Li2FeAs2O7 (P-1)

The starting structure is that of Li2SnP2O7 (P-1), with Sn replaced by Fe, and P replaced by As.

VASP relaxed the atoms and the lattice in PBE+U, with PBE PAW potentials (Li_sv, O, Fe_pv, As), a 520 eV cutoff, Gaussian smearing of 0.05 eV, U = 5.3 eV on Fe d and 4×4×3 k-points along the computed cell's own vectors. r2SCAN was run once at that geometry, with no U, from the same starting spins. The spins are collinear and spin–orbit coupling is left out, so no moment has an orbital part. An atom's moment is the part within a sphere round it, so the atoms' moments needn't add up to the cell's. In a test, such moments on V to Ni lay typically 0.2 to 0.4 μB from measured ordered moments. In a test, a search of spin orders like the one below ended with antiparallel spins for three in four known antiferromagnets, and with parallel ones for seven in eight ferromagnets.

Computing times, on virtual CPUs of a shared Intel Xeon server
Method | k-points | Work | Runs | Total CPU time
PBE+U (VASP) | 4×4×3 | 1 cell of 24 atoms, relaxed | 6 | 9.2 h
r2SCAN (VASP) | 4×4×3 | 1 cell of 24 atoms, fixed geometry | 1 | 1.8 h
A total includes any relaxation, mostly from another method's geometry, and further runs for band edges, spin states, other properties or references, whose cells and meshes can differ.

The PBE+U formation energy is against the pure elements, each relaxed by the same method but with no U on Fe. It includes the fitted corrections of Wang et al. (2021) that the Materials Project uses: −0.687 eV for each O and −2.256 eV for each Fe. In a test on known compounds, such values lay typically 0.05 eV per atom from measured enthalpies, and over 0.18 in one case of ten. It doesn't show whether the crystal is stable against other compounds.

The crystal is triclinic, P-1 (No. 2), with a = 5.402 Å, b = 7.600 Å, c = 8.721 Å, α = 64.6°, β = 86.4°, γ = 79.4°. These and the sites are of the conventional cell, and the computed one has 24 atoms.

Element | Site | Position | Spin moment in PBE+U (μB) | Spin moment in r2SCAN (μB)
Li | 2i | 0.3071, 0.6303, 0.5547 | 0.00 | 0.00
Li | 2i | 0.2950, 0.1266, 0.9967 | 0.00 | 0.00
O | 2i | 0.0733, 0.2367, 0.4681 | 0.02 | 0.03
O | 2i | 0.0720, 0.2273, 0.8056 | 0.02 | 0.04
O | 2i | 0.1626, 0.0989, 0.2127 | 0.02 | 0.04
O | 2i | 0.2145, 0.4761, 0.1299 | 0.01 | 0.01
O | 2i | 0.6447, 0.1490, 0.0113 | 0.02 | 0.02
O | 2i | 0.4222, 0.6113, 0.3417 | 0.00 | 0.00
O | 2i | 0.5758, 0.1786, 0.3530 | 0.02 | 0.04
Fe | 2i | 0.1803, 0.0107, 0.7212 | 3.75 | 3.64
As | 2i | 0.2360, 0.6861, 0.1697 | 0.01 | 0.00
As | 2i | 0.2595, 0.2343, 0.3039 | 0.01 | 0.01

Property | Method and value
Net spin moment of the 24-atom cell | PBE+U gives 8.00 μB, r2SCAN gives 8.00 μB
Formation energy | PBE+U gives −1.944 eV/atom
Volume | PBE+U gives 13.25 Å³ per atom

In PBE+U the state given has parallel spins, and a gap at the computed k-points. Its spins started with sizes of 5 μB on Fe. The crystal was first relaxed from a start with parallel spins, and one other pattern of signs was then tried at that geometry. The first state is the one given. The other had antiparallel spins that cancel, and lay within 1 meV per atom of Fe of it, above or below. So small a difference leaves the true order open. The relaxation kept the symmetry of the atoms and their starting spins. Any distortions of under 0.02 Å were then averaged out.